Relaxed structures: InP

Biaxial strain was applied to InP in the (001) plane. Positive strain is tensile. The atoms and the rest of the lattice relaxed, so that the only stress is the imposed one.

InP (F-43m), -0.5% biaxial strain in the (001) plane, relaxed in PBEsol (Quantum ESPRESSO):
{"group": "I-4m2", "cell": {"a": 4.138, "c": 5.914}, "sites": [["In", "2a", 0, 0, 0], ["P", "2d", 0, 0.5, 0.75]]}

InP (F-43m), -0.5% biaxial strain in the (001) plane, relaxed in LDA (GPAW):
{"group": "I-4m2", "cell": {"a": 4.095, "c": 5.852}, "sites": [["In", "2a", 0, 0, 0], ["P", "2d", 0, 0.5, 0.75]]}

InP (F-43m), -1% biaxial strain in the (001) plane, relaxed in PBEsol (Quantum ESPRESSO):
{"group": "I-4m2", "cell": {"a": 4.117, "c": 5.946}, "sites": [["In", "2a", 0, 0, 0], ["P", "2d", 0, 0.5, 0.75]]}

InP (F-43m), -1% biaxial strain in the (001) plane, relaxed in LDA (GPAW):
{"group": "I-4m2", "cell": {"a": 4.074, "c": 5.884}, "sites": [["In", "2a", 0, 0, 0], ["P", "2d", 0, 0.5, 0.75]]}

InP (F-43m), -1.5% biaxial strain in the (001) plane, relaxed in LDA (GPAW):
{"group": "I-4m2", "cell": {"a": 4.054, "c": 5.916}, "sites": [["In", "2a", 0, 0, 0], ["P", "2d", 0, 0.5, 0.75]]}

InP (F-43m), -1.5% biaxial strain in the (001) plane, other dimensions held, relaxed in PBEsol (Quantum ESPRESSO):
{"group": "I-4m2", "cell": {"a": 4.096, "c": 5.881}, "sites": [["In", "2a", 0, 0, 0], ["P", "2d", 0, 0.5, 0.75]]}

InP (F-43m), -1.5% biaxial strain in the (001) plane, other dimensions held, relaxed in LDA (GPAW):
{"group": "I-4m2", "cell": {"a": 4.054, "c": 5.82}, "sites": [["In", "2a", 0, 0, 0], ["P", "2d", 0, 0.5, 0.75]]}
